Computed properties of AgAu5Zn2 (I4/mmm)

This crystal was modelled from Ag3In (Pm-3m) by replacing 83.3% of the Ag by Au in an ordered pattern, then replacing In by Zn.

How was it computed?
r2SCAN: meta-GGA DFT, gave the structure
PBEsol: plane-wave DFT, relaxed for itself
PET-MAD-S 1.6: machine-learned potential, relaxed for itself

Computing times, on virtual CPUs of a shared Intel Xeon server
Method | k-points | One run
r2SCAN | 9×9×9 | 2.5 min on 2 CPUs
PBEsol | 9×9×9 | 2.5 min on 1 CPU
HISS | 7×7×7 | 3.2 min on 8 CPUs
PET-MAD-S 1.6 | n/a | under 1 s on 1 CPU
One run is the wall time to compute the 8-atom cell from scratch, at fixed geometry with those k-points, plus any analysis of its bands, orbitals and charges, which differs between methods.

The density of states is a broadened average over interpolated bands, and can be 20% or more from the value at the Fermi level itself.

Where are the atoms?
The crystal is tetragonal (I4/mmm). Its primitive cell in JSON:
{"lattice_angstrom": [[4.0979, 0.0, 3.9599], [0.0, 4.0979, 3.9599], [-4.0979, 0.0, 3.9599]], "species": ["Au", "Au", "Au", "Au", "Au", "Ag", "Zn", "Zn"], "fractional": [[0.0, 0.5, 0.0], [0.5, 0.5, 0.5], [0.5, 0.0, 0.0], [0.0, 0.0, 0.5], [0.0, 0.5, 0.5], [0.5, 0.5, 0.0], [0.0, 0.0, 0.0], [0.5, 0.0, 0.5]]}

What is known of its stability?
At 0 K, r2SCAN finds a vibration that is very soft or unstable.

What does the calculation predict?
Property | Method and value
Formation energy (eV/atom) | r2SCAN gives −0.122, PBEsol gives −0.132, PET-MAD-S 1.6 gives −0.129
Volume per atom (Å³) | r2SCAN gives 16.62, PBEsol gives 16.19, PET-MAD-S 1.6 gives 16.76
Bulk modulus (GPa) | PBEsol gives 152, PET-MAD-S 1.6 gives 108
Density of states at E_F (states/eV per atom) | r2SCAN gives 0.30, PBEsol gives 0.33

It has no band gap in r2SCAN. It has none in HISS either. The hybrid HSE06 in a DFT program has no result, as it relaxes the crystal to another structure.